Relaxed structures from a DFT study of Br on O's site in Cu2O (Pn-3m)

They can include metastable forms and reference structures, such as a clean host or a free molecule. Learned potentials proposed many of the starting structures, and made any amorphous part.

A periodic cell (1 Br, 36 Cu and 17 O atoms, charge +1), relaxed in r2SCAN:
54
Lattice="0 -4.2466 -8.4931 -8.4931 0 4.2466 -4.2466 8.4931 0" pbc="T T T"
O -3.194 0.984 -7.446
Cu -0.715 -2.333 -6.487
Cu -4.252 2.06 -6.385
Cu -4.248 -2.004 -6.298
Cu -2.157 0.002 -6.279
Cu -6.393 4.18 -6.311
O -5.318 -0.913 -5.296
O -9.591 3.118 -5.339
O -5.328 3.083 -5.289
O -1.098 -1.003 -5.169
Cu -6.671 -2.206 -4.914
Cu -8.543 -0.088 -4.331
Cu -10.647 2.01 -4.319
Cu -4.336 4.254 -4.256
Cu -2.193 -2.07 -4.154
Cu -4.226 0.034 -4.165
Cu -6.394 2 -4.237
Cu -8.569 4.175 -4.228
Cu -8.279 -4.085 -4.045
O -7.437 0.878 -3.208
O -7.557 5.316 -3.195
O -3.1 1.024 -3.092
Br -6.948 -2.748 -2.638
Cu -10.68 3.469 -2.372
Cu -6.431 4.272 -2.192
Cu -8.418 1.974 -2.102
Cu -4.221 2.123 -2.143
Cu -4.19 6.466 -2.118
Cu -4.055 -1.99 -1.997
Cu -2 0.017 -2.005
Cu -6.218 0.136 -2.023
O -5.324 3.228 -1.17
O -9.418 3.06 -0.996
O -5.156 -0.94 -0.945
O -5.078 7.573 -0.926
Cu -6.345 2.178 -0.055
Cu -4.292 4.28 -0.079
Cu -2.172 2.145 -0.009
Cu -8.421 4.263 -0.038
Cu -6.238 6.479 -0.002
Cu -8.45 0.022 0.079
Cu -4.124 0.1 0.124
Cu -10.53 2.054 0.064
Cu -10.498 6.532 0.151
O -11.736 5.405 0.946
O -7.377 5.399 0.965
O -7.371 1.145 1.074
O -3.125 1.161 1.222
Cu -10.713 4.303 2.012
Cu -6.366 0.019 2.128
Cu -8.564 2.16 2.053
Cu -6.348 4.349 2.071
Cu -8.473 6.387 2.065
O -9.692 3.196 3.081

A periodic cell (1 Br, 36 Cu and 17 O atoms, charge -1), relaxed in r2SCAN:
54
Lattice="0 -4.2466 -8.4931 -8.4931 0 4.2466 -4.2466 8.4931 0" pbc="T T T"
Cu -0.227 -3.954 -8.429
O -3.188 1.009 -7.443
O -3.149 -2.932 -7.116
Cu -2.011 -0.033 -6.44
Cu -4.389 1.896 -6.341
Cu -4.438 -1.974 -6.209
Cu -6.319 4.3 -6.248
O -5.627 -0.977 -5.211
O -5.432 2.973 -5.249
O -9.432 3.196 -5.211
Cu -7.177 -2.045 -4.475
Cu -1.742 -2.089 -4.364
Cu -4.293 4.191 -4.387
Cu -8.641 -0.012 -4.259
Cu -4.427 -0.01 -4.166
Cu -2.208 1.994 -4.238
Cu -10.571 2.119 -4.204
Cu -8.124 4.193 -4.249
Cu -6.507 2.016 -4.094
O -7.043 5.421 -3.242
O -3.18 0.905 -3.117
O -7.53 0.897 -3.042
Br -9.961 5.521 -2.837
Cu -8.68 -2.377 -2.513
Cu -11.476 3.835 -2.264
Cu -4.146 6.417 -2.281
Cu -6.174 4.237 -2.163
Cu -1.976 -0.051 -2.061
Cu -8.639 2.013 -2.058
Cu -4.25 2.012 -2.076
Cu -3.698 -1.868 -2.004
Cu -6.243 0.122 -1.931
O -9.256 -1.034 -1.259
O -9.79 3.101 -1.113
O -5.334 3.078 -1.016
O -5.108 7.359 -1.022
O -4.955 -0.822 -0.945
Cu -8.676 4.164 -0.074
Cu -6.293 6.304 -0.06
Cu -8.344 -0.018 -0.014
Cu -2.21 2.248 0.045
Cu -4.283 4.199 0.005
Cu -10.41 6.619 0.02
Cu -6.428 2.09 0.109
Cu -4.107 0.244 0.253
O -11.681 5.442 0.707
O -7.547 5.307 0.888
O -7.485 1.058 1.23
Cu -10.743 4.408 1.902
Cu -8.704 2.158 2.115
Cu -6.561 4.289 2.075
Cu -8.529 6.368 2.066
Cu -6.31 0.028 2.248
O -9.814 3.341 3.052

A periodic cell (1 Br, 36 Cu and 17 O atoms, atomic moments summing to 0.9 μB), relaxed in r2SCAN:
54
Lattice="0 -4.2466 -8.4931 -8.4931 0 4.2466 -4.2466 8.4931 0" pbc="T T T"
O -3.19 1.056 -7.395
O -3.22 -2.897 -7.083
Cu -2.016 -0.025 -6.444
Cu -4.322 2.004 -6.273
Cu -4.485 -1.971 -6.162
Cu -6.493 4.305 -6.164
O -0.893 -1.179 -5.537
O -9.564 3.225 -5.268
O -5.332 3.184 -5.261
O -5.599 -0.961 -5.145
Cu -1.911 -2.175 -4.357
Cu -4.371 0.098 -4.251
Cu -10.565 2.006 -4.286
Cu -4.151 4.227 -4.274
Cu -8.504 0.036 -4.227
Cu -6.373 2.103 -4.184
Cu -8.507 4.322 -4.203
Br -7.89 -3.773 -3.689
Cu -5.997 -2.03 -3.632
O -3.185 1.101 -3.253
O -7.262 5.304 -3.255
O -7.359 0.977 -3.107
Cu -2.114 -0.197 -2.496
Cu -4.146 6.244 -2.321
Cu -6.293 4.167 -2.163
Cu -8.481 2.07 -2.141
Cu -4.215 2.111 -2.099
Cu -8.273 6.412 -2.124
Cu -6.168 0.012 -2.033
Cu -10.219 4.799 -1.955
Cu -7.758 -1.981 -1.946
O -5.45 7.108 -1.397
O -9.588 3.17 -1.19
O -4.901 -0.871 -0.959
O -5.311 3.112 -0.998
Cu -6.412 6.076 -0.209
Cu -8.479 -0.077 -0.112
Cu -1.591 0.01 -0.099
Cu -10.637 2.148 -0.095
Cu -6.432 2.08 0.048
Cu -8.53 4.137 -0.02
Cu -10.335 6.487 -0.046
Cu -2.295 2.335 0.126
Cu -4.275 4.234 0.054
Cu -4.06 0.208 0.236
O -11.447 5.31 0.89
O -7.544 5.308 1.021
O -7.534 1 1.062
Cu -6.366 -0.049 2.045
Cu -8.647 2.129 2.024
Cu -10.557 4.256 2.105
Cu -8.495 6.431 2.139
Cu -6.558 4.313 2.193
O -9.59 3.176 3.237

A periodic cell (1 Br, 36 Cu and 17 O atoms, charge -1), relaxed in r2SCAN:
54
Lattice="0 -4.2466 -8.4931 -8.4931 0 4.2466 -4.2466 8.4931 0" pbc="T T T"
Cu -0.352 -3.761 -7.881
O -3.122 1.202 -7.559
Cu -2.232 0.12 -6.353
Cu -4.218 2.17 -6.401
Cu -4.385 -2.147 -6.172
Cu -6.319 4.366 -6.199
O -1.293 -0.937 -5.17
O -5.265 3.142 -5.22
O -5.533 -1.196 -5.036
Cu -10.284 1.827 -4.534
Cu -8.199 3.958 -4.468
Cu -2.219 2.169 -4.331
Br -10.849 4.37 -4.319
Cu -2.311 -2.108 -4.177
Cu -8.504 -0.075 -4.211
Cu -4.358 -0.07 -4.161
Cu -4.249 4.299 -4.152
Cu -6.366 2.117 -4.14
Cu -6.745 -1.81 -3.556
O -3.173 1.017 -3.216
O -7.584 5.212 -3.178
O -7.538 1.11 -3.11
Cu -4.211 2.118 -2.155
Cu -8.731 2.226 -2.23
Cu -6.401 4.207 -2.168
Cu -4.361 -2.143 -2.112
Cu -6.441 0.085 -2
Cu -2.099 0.095 -2.013
Cu -4.26 6.56 -1.962
Cu -8.526 -2.005 -1.948
Cu -11.111 4.775 -1.848
O -9.886 3.33 -1.273
O -5.26 3.204 -1.1
O -5.251 -0.96 -0.991
O -5.24 7.694 -0.846
Cu -8.563 4.109 -0.245
Cu -4.196 4.32 -0.065
Cu -6.203 6.316 -0.104
Cu -4.098 0.104 0.013
Cu -6.25 2.065 -0.02
Cu -10.704 6.438 -0.015
Cu -8.579 0.044 0.076
Cu -2.1 2.22 0.063
O -7.114 4.874 0.645
O -7.294 0.965 1.033
O -3.177 1.208 1.211
O -11.755 5.435 1.193
Cu -5.966 -0.24 1.743
Cu -8.1 5.946 1.742
Cu -8.472 2.078 1.966
Cu -6.302 3.977 2.062
Cu -10.645 4.261 2.115
O -9.076 7.032 2.776
O -9.52 3.133 3.077

A periodic cell (1 Br, 36 Cu and 17 O atoms, charge -2, atomic moments summing to 0.8 μB), relaxed in r2SCAN:
54
Lattice="0 -4.2466 -8.4931 -8.4931 0 4.2466 -4.2466 8.4931 0" pbc="T T T"
Cu -0.214 -3.95 -8.398
O -3.189 1.009 -7.445
O -3.16 -2.924 -7.103
Cu -2.019 -0.032 -6.438
Cu -4.414 1.901 -6.34
Cu -6.29 4.304 -6.267
Cu -4.44 -1.955 -6.202
O -5.627 -0.96 -5.211
O -5.501 2.934 -5.216
O -9.431 3.206 -5.213
Cu -7.182 -2.039 -4.478
Cu -1.751 -2.073 -4.36
Cu -4.325 4.203 -4.434
Cu -8.678 -0.051 -4.247
Cu -4.424 -0.002 -4.163
Cu -2.225 2.02 -4.236
Cu -10.574 2.122 -4.209
Cu -8.104 4.181 -4.247
Cu -6.568 1.984 -4.071
O -7.031 5.424 -3.234
O -3.174 0.907 -3.113
O -7.566 0.853 -3.01
Br -9.931 5.523 -2.863
Cu -8.659 -2.392 -2.488
Cu -4.132 6.434 -2.285
Cu -11.479 3.845 -2.235
Cu -6.177 4.23 -2.156
Cu -1.964 -0.04 -2.052
Cu -4.241 2.006 -2.065
Cu -3.683 -1.868 -1.999
Cu -8.634 2.022 -2.031
Cu -6.244 0.101 -1.919
O -9.262 -1.027 -1.255
O -9.778 3.125 -1.098
O -5.329 3.074 -1.012
O -5.088 7.371 -1.023
O -4.935 -0.828 -0.942
Cu -8.659 4.181 -0.07
Cu -6.272 6.326 -0.052
Cu -8.341 -0.009 -0.02
Cu -4.274 4.198 0.001
Cu -10.408 6.628 0.021
Cu -6.438 2.086 0.094
Cu -2.19 2.231 0.054
Cu -4.096 0.244 0.259
O -11.709 5.463 0.67
O -7.536 5.329 0.883
O -7.487 1.064 1.225
Cu -10.8 4.427 1.886
Cu -8.736 2.131 2.138
Cu -6.56 4.299 2.067
Cu -8.535 6.376 2.061
Cu -6.315 0.029 2.243
O -9.87 3.358 3.023

A periodic cell (1 Br, 36 Cu and 17 O atoms, atomic moments summing to 0.9 μB), relaxed in r2SCAN:
54
Lattice="0 -4.2466 -8.4931 -8.4931 0 4.2466 -4.2466 8.4931 0" pbc="T T T"
O -3.213 1.048 -7.491
Cu -6.374 0.009 -6.361
Cu -2.166 -0.015 -6.363
Cu -4.481 1.937 -6.436
Cu -6.376 4.375 -6.428
Cu -4.349 -2.086 -6.282
O -5.401 3.17 -5.42
O -0.996 -1.022 -5.332
O -9.51 3.162 -5.337
O -5.454 -1.106 -5.202
Cu -10.654 1.958 -4.515
Cu -8.591 0.094 -4.367
Cu -8.705 -3.556 -4.275
Cu -2.083 -2.087 -4.301
Cu -7.005 -1.838 -4.328
Cu -6.418 2.139 -4.284
Cu -8.373 4.215 -4.319
Cu -4.428 4.253 -4.295
Cu -4.301 -0.092 -4.186
Cu -1.975 1.936 -3.992
O -7.398 0.99 -3.236
O -7.383 5.338 -3.231
O -3.203 0.915 -3.094
Cu -8.734 -1.83 -2.646
Br -10.888 4.916 -2.582
Cu -6.382 4.208 -2.182
Cu -6.311 -0.041 -2.144
Cu -4.273 2.062 -2.142
Cu -10.624 2.57 -2.148
Cu -4.21 6.538 -2.122
Cu -2.05 -0.04 -2
Cu -8.263 6.445 -2.038
Cu -8.218 1.988 -1.929
O -5.359 3.127 -1.094
O -5.183 -1.009 -1.037
O -5.075 7.596 -0.895
O -9.295 2.917 -0.759
Cu -2.176 2.311 -0.064
Cu -4.298 4.234 -0.078
Cu -8.434 -0.006 0.046
Cu -4.2 0.134 0.008
Cu -8.363 4.249 0.047
Cu -10.608 6.523 0.008
Cu -6.232 6.489 0.002
Cu -6.365 2.09 0.068
O -11.888 5.487 0.845
O -7.317 5.399 1.013
O -3.21 1.257 1.077
O -7.452 1.096 1.183
Cu -10.862 4.426 1.926
Cu -8.43 6.42 2.055
Cu -6.335 0.015 2.15
Cu -8.56 2.242 2.154
O -9.765 3.428 2.979

A periodic cell (1 Br, 36 Cu and 17 O atoms, charge +1), relaxed in HSE06:
54
Lattice="0 -4.2466 -8.4931 -8.4931 0 4.2466 -4.2466 8.4931 0" pbc="T T T"
O -3.194 1.048 -7.458
Cu -0.707 -2.227 -6.417
Cu -4.173 -2.001 -6.37
Cu -4.274 2.081 -6.39
Cu -2.166 0.071 -6.285
Cu -6.374 4.198 -6.324
O -5.231 -0.872 -5.41
O -9.572 3.14 -5.319
O -5.319 3.117 -5.295
O -1.177 -0.934 -5.119
Cu -6.54 -2.145 -4.924
Cu -8.516 -0.064 -4.301
Cu -10.635 2.054 -4.31
Cu -4.291 4.238 -4.258
Cu -4.225 0.054 -4.191
Cu -6.373 2.035 -4.24
Cu -8.547 4.204 -4.233
Cu -2.226 -2.056 -4.124
Cu -12.589 4.332 -4.132
O -7.412 0.918 -3.213
O -7.546 5.302 -3.164
O -3.158 1.043 -3.072
Br -7.046 -2.857 -2.772
Cu -10.639 3.466 -2.254
Cu -6.423 4.265 -2.156
Cu -8.378 1.972 -2.065
Cu -4.241 2.147 -2.106
Cu -4.218 6.418 -2.138
Cu -4.163 -2.044 -2.022
Cu -2.044 0.019 -2.035
Cu -6.276 0.06 -2.05
O -5.33 3.23 -1.119
O -5.212 -0.971 -0.959
O -5.151 7.517 -0.991
O -9.381 2.996 -0.926
Cu -4.262 4.276 -0.062
Cu -6.329 2.168 -0.005
Cu -2.138 2.156 -0.028
Cu -8.436 4.255 -0.005
Cu -6.291 6.453 -0.025
Cu -8.451 0.036 0.091
Cu -4.153 0.088 0.086
Cu -10.545 2.043 0.112
Cu -10.552 6.474 0.086
O -11.715 5.364 0.974
O -7.415 5.412 0.979
O -7.356 1.122 1.109
O -3.088 1.129 1.154
Cu -10.668 4.287 2.035
Cu -6.332 4.378 2.028
Cu -6.343 -0.005 2.126
Cu -8.533 2.145 2.076
Cu -8.483 6.388 2.092
O -9.626 3.203 3.102

A periodic cell (1 Br, 36 Cu and 17 O atoms, net moment 1 μB), relaxed in HSE06:
54
Lattice="0 -4.2466 -8.4931 -8.4931 0 4.2466 -4.2466 8.4931 0" pbc="T T T"
O -3.185 1.048 -7.417
O -3.065 -2.993 -7.225
Cu -2.078 -0.008 -6.376
Cu -6.42 -0.072 -6.292
Cu -4.287 2.057 -6.334
Cu -4.268 -2.045 -6.223
Cu -6.386 4.31 -6.148
O -0.979 -1.129 -5.408
O -9.543 3.165 -5.32
O -5.407 -1.095 -5.18
O -5.263 3.182 -5.24
Cu -2.069 -2.151 -4.319
Cu -4.279 0.052 -4.282
Cu -10.587 2.038 -4.286
Cu -4.124 4.275 -4.28
Cu -8.4 -0.037 -4.194
Cu -6.323 2.112 -4.184
Cu -8.507 4.237 -4.243
Br -7.798 -3.842 -3.792
Cu -6.171 -1.943 -3.638
O -3.198 1.185 -3.306
O -7.403 5.295 -3.232
O -7.338 1.008 -3.119
Cu -2.238 -0.126 -2.457
Cu -4.27 6.263 -2.269
Cu -8.457 2.107 -2.166
Cu -6.368 4.194 -2.16
Cu -4.149 -2.085 -2.104
Cu -4.229 2.175 -2.149
Cu -6.225 0.019 -2.014
Cu -7.937 -1.992 -1.945
Cu -10.384 4.798 -1.914
O -5.645 7.099 -1.417
O -9.544 3.22 -1.212
O -5.312 3.162 -1.041
O -5.014 -0.892 -0.93
Cu -1.542 -0.008 -0.077
Cu -10.594 2.189 -0.13
Cu -6.494 6.08 -0.145
Cu -8.492 -0.028 -0.047
Cu -6.381 2.107 0.03
Cu -8.502 4.169 -0.027
Cu -4.251 4.243 0.012
Cu -10.433 6.474 -0.012
Cu -2.153 2.362 0.104
Cu -4.073 0.188 0.173
O -11.52 5.348 0.988
O -7.465 1.031 1.059
O -7.479 5.194 1.118
Cu -6.338 -0.042 2.053
Cu -8.55 2.119 2.08
Cu -10.544 4.283 2.118
Cu -8.472 6.336 2.154
O -9.51 3.225 3.205

A periodic cell (1 Br, 36 Cu and 17 O atoms, charge -1), relaxed in HSE06:
54
Lattice="0 -4.2466 -8.4931 -8.4931 0 4.2466 -4.2466 8.4931 0" pbc="T T T"
Cu -0.352 -3.753 -7.932
O -3.129 1.173 -7.549
Cu -2.23 0.103 -6.352
Cu -4.215 2.175 -6.413
Cu -4.359 -2.14 -6.18
Cu -6.336 4.34 -6.223
O -9.074 2.791 -5.704
O -5.275 3.144 -5.238
O -1.304 -0.922 -5.145
O -5.494 -1.174 -5.05
Cu -10.302 1.846 -4.523
Cu -8.243 3.979 -4.445
Cu -2.217 2.175 -4.32
Br -10.862 4.351 -4.32
Cu -2.293 -2.112 -4.155
Cu -8.502 -0.059 -4.222
Cu -4.343 -0.046 -4.163
Cu -6.375 2.101 -4.171
Cu -4.277 4.309 -4.169
Cu -6.742 -1.839 -3.603
O -3.172 1.035 -3.212
O -7.569 5.214 -3.17
O -7.532 1.104 -3.114
Cu -4.213 2.119 -2.158
Cu -8.706 2.216 -2.199
Cu -6.393 4.215 -2.158
Cu -8.587 6.353 -2.105
Cu -6.433 0.078 -2.008
Cu -2.108 0.083 -2.039
Cu -4.255 6.561 -1.971
Cu -8.543 -1.994 -1.922
Cu -11.094 4.749 -1.881
O -9.857 3.32 -1.24
O -5.258 3.197 -1.102
O -5.254 -0.971 -0.993
O -5.27 7.675 -0.873
Cu -8.543 4.114 -0.229
Cu -4.196 4.298 -0.056
Cu -6.225 6.322 -0.099
Cu -4.11 0.091 0.021
Cu -6.277 2.08 -0.034
Cu -10.691 6.423 -0.007
Cu -8.563 0.047 0.062
Cu -2.119 2.235 0.058
O -7.119 4.892 0.675
O -7.301 0.977 1.024
O -3.175 1.197 1.197
O -11.76 5.422 1.182
Cu -8.108 5.966 1.749
Cu -5.992 -0.241 1.763
Cu -8.436 2.065 2.029
Cu -6.29 4.012 2.084
Cu -10.637 4.256 2.1
O -9.522 3.141 3.088

A periodic cell (1 Br, 36 Cu and 17 O atoms, charge -2, net moment 1 μB), relaxed in HSE06:
54
Lattice="0 -4.2466 -8.4931 -8.4931 0 4.2466 -4.2466 8.4931 0" pbc="T T T"
Cu -0.185 -3.974 -8.361
O -3.209 1.048 -7.443
O -3.135 -2.962 -7.143
Cu -2.074 -0.005 -6.42
Cu -4.423 1.95 -6.344
Cu -6.27 4.266 -6.291
Cu -4.37 -1.973 -6.211
O -5.56 -0.951 -5.263
O -5.51 2.925 -5.171
O -9.455 3.207 -5.231
Cu -7.15 -2.018 -4.502
Cu -1.823 -2.061 -4.366
Cu -4.356 4.195 -4.371
Cu -8.69 -0.029 -4.262
Cu -8.151 4.204 -4.252
Cu -4.365 -0.022 -4.198
Cu -2.199 2.019 -4.226
Cu -10.61 2.156 -4.22
Cu -6.56 1.938 -4.07
O -7.02 5.379 -3.227
O -3.169 0.913 -3.12
O -7.581 0.849 -3.018
Br -9.943 5.52 -2.889
Cu -8.619 -2.38 -2.446
Cu -4.169 6.422 -2.256
Cu -11.44 3.877 -2.151
Cu -1.972 -0.03 -2.059
Cu -4.221 2.012 -2.068
Cu -6.172 4.212 -2.128
Cu -3.694 -1.885 -1.998
Cu -6.277 0.026 -1.973
Cu -8.608 2.031 -2.033
O -9.329 -1.01 -1.243
O -9.727 3.115 -1.069
O -5.299 3.067 -0.999
O -5.126 7.383 -1.023
O -4.978 -0.835 -0.94
Cu -8.619 4.209 -0.083
Cu -10.451 6.569 -0.058
Cu -8.401 0.009 -0.02
Cu -4.251 4.199 0.006
Cu -6.287 6.359 -0.021
Cu -6.421 2.081 0.089
Cu -2.136 2.223 0.051
Cu -4.098 0.224 0.237
O -11.735 5.469 0.706
O -7.53 5.345 0.905
O -7.485 1.056 1.193
Cu -10.803 4.431 1.885
Cu -8.722 2.141 2.121
Cu -6.541 4.298 2.056
Cu -8.518 6.395 2.075
Cu -6.354 0.032 2.261
O -9.858 3.374 3.007

A periodic cell (1 Br, 36 Cu and 17 O atoms, net moment 1 μB), relaxed in DD-RSH-CAM:
54
Lattice="0 -4.2466 -8.4931 -8.4931 0 4.2466 -4.2466 8.4931 0" pbc="T T T"
O -3.176 1.064 -7.417
Cu -2.087 -0.006 -6.387
Cu -4.216 -2.104 -6.291
Cu -6.379 -0.112 -6.301
Cu -4.252 2.099 -6.329
Cu -6.361 4.319 -6.136
O -1.024 -1.119 -5.389
O -9.494 3.158 -5.342
O -5.334 -1.142 -5.235
O -5.224 3.217 -5.218
Cu -2.096 -2.15 -4.301
Cu -4.295 0.053 -4.307
Cu -10.554 2.051 -4.279
Cu -8.483 4.231 -4.257
Cu -8.377 -0.002 -4.195
Cu -6.294 2.145 -4.181
Cu -4.117 4.309 -4.232
Br -11.989 4.584 -3.892
Cu -6.186 -1.937 -3.686
O -3.243 1.198 -3.316
O -7.432 5.303 -3.211
O -7.32 1.047 -3.12
Cu -2.29 -0.089 -2.436
Cu -8.455 2.117 -2.157
Cu -6.366 4.21 -2.154
Cu -4.324 6.302 -2.219
Cu -4.181 -2.095 -2.101
Cu -4.238 2.197 -2.145
Cu -7.967 -1.975 -1.951
Cu -6.24 0.023 -2.032
Cu -10.429 4.779 -1.909
O -5.738 7.112 -1.406
O -9.55 3.203 -1.194
O -5.303 3.186 -1.027
O -5.084 -0.942 -0.943
Cu -10.618 2.193 -0.121
Cu -6.527 6.075 -0.118
Cu -8.505 -0.031 -0.047
Cu -1.54 -0.005 -0.039
Cu -6.365 2.09 0.014
Cu -8.522 4.143 0.001
Cu -4.231 4.252 0.019
Cu -10.477 6.459 0.03
Cu -4.12 0.141 0.142
Cu -2.121 2.374 0.08
O -7.457 1.02 1.038
O -7.469 5.143 1.136
O -11.551 5.383 1.072
O -3.027 1.182 1.179
Cu -6.313 -0.039 2.042
Cu -8.509 2.122 2.083
Cu -10.532 4.312 2.158
Cu -8.439 6.308 2.156
O -9.465 3.248 3.199

A periodic cell (1 Br, 36 Cu and 17 O atoms, charge -1), relaxed in DD-RSH-CAM:
54
Lattice="0 -4.2466 -8.4931 -8.4931 0 4.2466 -4.2466 8.4931 0" pbc="T T T"
Cu -0.423 -3.774 -7.986
O -3.141 1.142 -7.536
Cu -4.223 2.16 -6.414
Cu -2.238 0.089 -6.337
Cu -4.33 -2.131 -6.195
Cu -6.372 4.305 -6.247
O -9.083 2.805 -5.675
O -5.283 3.152 -5.259
O -5.445 -1.156 -5.068
O -1.292 -0.914 -5.134
Cu -10.323 1.846 -4.51
Cu -8.258 3.997 -4.421
Cu -2.213 2.185 -4.312
Br -10.89 4.35 -4.334
Cu -8.492 -0.031 -4.233
Cu -4.322 -0.021 -4.171
Cu -6.378 2.094 -4.202
Cu -4.288 4.305 -4.174
Cu -2.269 -2.097 -4.137
Cu -6.723 -1.811 -3.634
O -3.181 1.066 -3.208
O -7.541 5.225 -3.162
O -7.517 1.106 -3.12
Cu -8.679 2.202 -2.179
Cu -2.127 0.073 -2.069
Cu -4.221 2.13 -2.149
Cu -6.381 4.223 -2.146
Cu -8.559 6.355 -2.096
Cu -6.421 0.085 -2.008
Cu -4.253 6.538 -2.001
Cu -8.542 -2.007 -1.93
Cu -11.082 4.717 -1.878
O -9.818 3.305 -1.218
O -5.266 3.192 -1.096
O -5.26 -0.986 -0.997
O -5.298 7.638 -0.928
Cu -8.52 4.114 -0.21
Cu -6.244 6.313 -0.111
Cu -4.123 0.065 0.021
Cu -6.31 2.098 -0.041
Cu -4.206 4.275 -0.041
Cu -10.666 6.403 0.007
Cu -8.563 0.068 0.059
Cu -2.142 2.245 0.052
O -7.13 4.914 0.711
O -7.316 0.999 1.026
O -3.181 1.177 1.176
O -11.746 5.401 1.171
Cu -6.004 -0.239 1.759
Cu -8.117 5.987 1.78
Cu -8.422 2.07 2.075
Cu -6.274 4.039 2.1
Cu -10.62 4.253 2.098
O -9.517 3.154 3.114

A periodic cell (1 Br, 36 Cu and 17 O atoms, charge -2, net moment 1 μB), relaxed in DD-RSH-CAM:
54
Lattice="0 -4.2466 -8.4931 -8.4931 0 4.2466 -4.2466 8.4931 0" pbc="T T T"
Cu -0.157 -3.996 -8.34
O -3.226 1.051 -7.435
O -3.146 -2.977 -7.149
Cu -2.098 0.001 -6.402
Cu -4.405 1.967 -6.335
Cu -6.273 4.254 -6.299
Cu -4.356 -1.972 -6.22
O -5.529 -0.921 -5.302
O -5.49 2.923 -5.176
O -9.48 3.202 -5.241
Cu -7.116 -1.992 -4.541
Cu -1.848 -2.061 -4.361
Cu -8.688 -0.014 -4.28
Cu -8.18 4.211 -4.255
Cu -4.351 4.172 -4.343
Cu -4.349 -0.024 -4.206
Cu -2.181 1.998 -4.21
Cu -10.634 2.161 -4.222
Cu -6.544 1.927 -4.097
O -7.02 5.359 -3.229
O -7.58 0.858 -3.053
O -3.176 0.908 -3.111
Br -9.958 5.549 -2.874
Cu -8.587 -2.366 -2.424
Cu -4.186 6.403 -2.25
Cu -1.982 -0.034 -2.069
Cu -4.222 2.007 -2.059
Cu -11.369 3.841 -2.1
Cu -6.174 4.205 -2.123
Cu -3.695 -1.87 -1.986
Cu -6.303 0.018 -1.988
Cu -8.588 2.024 -2.046
O -9.358 -1 -1.223
O -9.68 3.083 -1.044
O -5.296 3.067 -0.997
O -5.147 7.383 -1.04
O -5.022 -0.817 -0.921
Cu -8.601 4.219 -0.091
Cu -10.482 6.55 -0.067
Cu -8.426 0.02 -0.011
Cu -4.25 4.192 0.011
Cu -6.298 6.372 -0.029
Cu -6.424 2.09 0.092
Cu -2.125 2.214 0.059
Cu -4.124 0.228 0.24
O -11.738 5.441 0.734
O -7.537 5.37 0.895
O -7.497 1.065 1.192
Cu -10.783 4.411 1.89
Cu -6.529 4.319 2.024
Cu -8.702 2.173 2.095
Cu -8.53 6.408 2.066
Cu -6.38 0.035 2.269
O -9.831 3.361 3.007

A periodic cell (36 Cu and 18 O atoms), relaxed in HSE06:
54
Lattice="0 -4.2466 -8.4931 -8.4931 0 4.2466 -4.2466 8.4931 0" pbc="T T T"
O -3.186 1.072 -7.432
Cu -2.12 0.008 -6.378
Cu -4.251 2.126 -6.367
Cu -6.368 4.252 -6.356
Cu -4.242 -2.105 -6.331
Cu -6.361 -0.004 -6.329
O -5.307 -1.061 -5.254
O -1.053 -1.053 -5.322
O -9.556 3.191 -5.309
O -5.319 3.174 -5.299
Cu -2.11 -2.116 -4.255
Cu -8.499 -0.012 -4.251
Cu -10.621 2.13 -4.252
Cu -4.238 4.249 -4.264
Cu -6.399 -2.144 -4.238
Cu -4.231 0.024 -4.224
Cu -6.372 2.106 -4.234
Cu -8.488 4.251 -4.246
O -7.479 -3.221 -3.213
O -7.433 1.038 -3.177
O -3.152 1.11 -3.2
O -7.412 5.31 -3.191
Cu -10.629 4.245 -2.156
Cu -4.242 6.367 -2.158
Cu -8.514 -2.14 -2.145
Cu -4.205 -2.109 -2.124
Cu -6.346 0 -2.12
Cu -2.123 0.012 -2.142
Cu -8.479 2.129 -2.131
Cu -4.231 2.143 -2.128
Cu -6.358 4.25 -2.122
O -5.26 -1.041 -1.065
O -9.526 3.226 -1.092
O -5.304 3.184 -1.058
O -5.33 7.405 -1.093
Cu -8.484 0.007 -0.01
Cu -4.218 0.025 0.014
Cu -6.365 2.126 0.005
Cu -2.124 2.135 0.004
Cu -10.588 2.168 -0.024
Cu -8.471 4.267 0
Cu -4.245 4.25 0.003
Cu -10.579 6.389 -0.018
Cu -6.375 6.357 0
Cu -4.289 8.457 -0.037
O -11.656 5.325 1.022
O -7.43 1.067 1.063
O -3.176 1.091 1.092
O -7.414 5.304 1.094
Cu -6.372 0.004 2.125
Cu -8.499 2.126 2.118
Cu -10.609 4.261 2.096
Cu -8.489 6.372 2.134
O -9.568 3.189 3.168

A periodic cell (36 Cu and 18 O atoms), relaxed in DD-RSH-CAM:
54
Lattice="0 -4.2466 -8.4931 -8.4931 0 4.2466 -4.2466 8.4931 0" pbc="T T T"
O -3.182 1.067 -7.444
Cu -4.236 -2.128 -6.365
Cu -6.356 -0.014 -6.355
Cu -2.12 0.003 -6.387
Cu -4.244 2.123 -6.381
Cu -6.364 4.24 -6.384
O -5.296 -1.077 -5.292
O -1.057 -1.062 -5.333
O -9.552 3.186 -5.323
O -5.309 3.178 -5.317
Cu -6.381 -2.146 -4.257
Cu -2.112 -2.125 -4.266
Cu -8.49 -0.01 -4.261
Cu -10.615 2.126 -4.263
Cu -6.364 2.111 -4.255
Cu -8.486 4.246 -4.258
Cu -4.239 4.246 -4.264
Cu -4.233 0.006 -4.247
O -7.46 -3.212 -3.217
O -7.426 1.047 -3.194
O -3.168 1.092 -3.209
O -7.412 5.302 -3.2
Cu -8.505 -2.138 -2.152
Cu -10.622 4.241 -2.157
Cu -4.221 -2.126 -2.14
Cu -6.356 -0.009 -2.139
Cu -2.129 0.01 -2.146
Cu -8.479 2.124 -2.142
Cu -4.237 2.134 -2.138
Cu -6.358 4.242 -2.131
Cu -4.247 6.367 -2.15
O -5.286 -1.066 -1.083
O -9.534 3.205 -1.095
O -5.304 3.178 -1.065
O -5.331 7.415 -1.091
Cu -8.488 -0.004 -0.021
Cu -4.231 -0.001 -0.014
Cu -10.598 2.149 -0.029
Cu -6.367 2.118 -0.007
Cu -2.118 2.118 -0.015
Cu -4.245 4.247 -0.007
Cu -8.475 4.252 -0.011
Cu -10.598 6.37 -0.023
Cu -6.376 6.357 -0.005
Cu -4.275 8.466 -0.036
O -7.432 1.056 1.05
O -11.665 5.314 1.037
O -3.178 1.064 1.056
O -7.417 5.295 1.077
Cu -6.37 -0.005 2.11
Cu -8.494 2.119 2.108
Cu -10.609 4.249 2.1
Cu -8.488 6.363 2.121
O -9.557 3.182 3.165
